Computed properties of Mn2PCl (P-6m2)

This crystal was built from Mn2AsCl (P-6m2; itself made from MnTe by substitution) by replacing As by P.

PBE: plane-wave DFT, gave the structure
MACE-MPA-0: machine-learned potential, relaxed for itself

Computing times, on virtual CPUs of a shared Intel Xeon (Granite Rapids) server
Method | k-points | One run
PBE | 11×11×6 | 1.9 min on 1 CPU
HSE06 | 6×6×3 | 2.3 min on 1 CPU
MACE-MPA-0 | n/a | under 1 s on 1 CPU
One run is the wall time to compute the 4-atom cell from scratch, at fixed geometry with those k-points, plus any analysis of its bands, orbitals and charges, which differs between methods.

A machine-learned potential finds that this structure, once disturbed, distorts and gains at least 84 meV per atom. The formation energy's elemental references include antiferromagnetic fcc Mn and orthorhombic P. Bulk Mn2PCl was computed with one antiparallel order, which can lower its symmetry. At its relaxed geometry under PBE, the parallel order ends about 180 meV per magnetic atom higher, and no other order was tried.

Property | PBE | MACE-MPA-0
Band gap (eV) | 0.43 | n/a
Formation energy (eV/atom) | −0.367 | −0.405
Volume per atom (Å³) | 17.33 | 16.38
Bulk modulus (GPa) | n/a | 47

In PBE the gap is indirect; the valence edge is mainly Mn d; the conduction edge is mainly Mn d.

At 0 K, MACE-MPA-0 finds no imaginary vibration in a supercell of 16 atoms.

The crystal is hexagonal, P-6m2 (No. 187), with a = 3.536 Å, c = 6.404 Å. Its sites are Cl 1c (1/3, 2/3, 0); Mn 2i (2/3, 1/3, 0.297); P 1b (0, 0, 1/2).